Relaxed structures: Ti8Co7Ir

Hydrostatic pressure was applied to Ti8Co7Ir. The atoms and the lattice relaxed at each pressure.

Ti8Co7Ir (I4/mmm), at 4 GPa, spin-polarized, relaxed in r2SCAN:
{"group": "I4/mmm", "cell": {"a": 8.435, "c": 5.973}, "sites": [["Co", "2a", 0, 0, 0], ["Co", "4c", 0, 0.5, 0], ["Co", "8h", 0.25, 0.25, 0.5], ["Ir", "2b", 0, 0, 0.5], ["Ti", "16n", 0, 0.2531, 0.2462]]}

Ti8Co7Ir (I4/mmm), at 4 GPa, spin-polarized, relaxed in PBEsol:
{"group": "I4/mmm", "cell": {"a": 8.33, "c": 5.873}, "sites": [["Co", "2a", 0, 0, 0], ["Co", "4c", 0, 0.5, 0], ["Co", "8h", 0.2496, 0.2496, 0.5], ["Ir", "2b", 0, 0, 0.5], ["Ti", "16n", 0, 0.254, 0.2456]]}

Ti8Co7Ir (I4/mmm), at 8 GPa, spin-polarized, relaxed in r2SCAN:
{"group": "I4/mmm", "cell": {"a": 8.38, "c": 5.928}, "sites": [["Co", "2a", 0, 0, 0], ["Co", "4c", 0, 0.5, 0], ["Co", "8h", 0.2499, 0.2499, 0.5], ["Ir", "2b", 0, 0, 0.5], ["Ti", "16n", 0, 0.2532, 0.246]]}

Ti8Co7Ir (I4/mmm), at 8 GPa, spin-polarized, relaxed in PBEsol:
{"group": "I4/mmm", "cell": {"a": 8.277, "c": 5.837}, "sites": [["Co", "2a", 0, 0, 0], ["Co", "4c", 0, 0.5, 0], ["Co", "8h", 0.2495, 0.2495, 0.5], ["Ir", "2b", 0, 0, 0.5], ["Ti", "16n", 0, 0.2542, 0.2454]]}

Ti8Co7Ir (I4/mmm), at 12 GPa, spin-polarized, relaxed in r2SCAN:
{"group": "I4/mmm", "cell": {"a": 8.328, "c": 5.889}, "sites": [["Co", "2a", 0, 0, 0], ["Co", "4c", 0, 0.5, 0], ["Co", "8h", 0.2498, 0.2498, 0.5], ["Ir", "2b", 0, 0, 0.5], ["Ti", "16n", 0, 0.2533, 0.2459]]}

Ti8Co7Ir (I4/mmm), at 12 GPa, spin-polarized, relaxed in PBEsol:
{"group": "I4/mmm", "cell": {"a": 8.221, "c": 5.812}, "sites": [["Co", "2a", 0, 0, 0], ["Co", "4c", 0, 0.5, 0], ["Co", "8h", 0.2495, 0.2495, 0.5], ["Ir", "2b", 0, 0, 0.5], ["Ti", "16n", 0, 0.2545, 0.2452]]}

Ti8Co7Ir (I4/mmm), at 16 GPa, spin-polarized, relaxed in r2SCAN:
{"group": "I4/mmm", "cell": {"a": 8.283, "c": 5.85}, "sites": [["Co", "2a", 0, 0, 0], ["Co", "4c", 0, 0.5, 0], ["Co", "8h", 0.2499, 0.2499, 0.5], ["Ir", "2b", 0, 0, 0.5], ["Ti", "16n", 0, 0.2534, 0.2458]]}

Ti8Co7Ir (I4/mmm), at 16 GPa, spin-polarized, relaxed in PBEsol:
{"group": "I4/mmm", "cell": {"a": 8.157, "c": 5.803}, "sites": [["Co", "2a", 0, 0, 0], ["Co", "4c", 0, 0.5, 0], ["Co", "8h", 0.2495, 0.2495, 0.5], ["Ir", "2b", 0, 0, 0.5], ["Ti", "16n", 0, 0.2547, 0.2449]]}
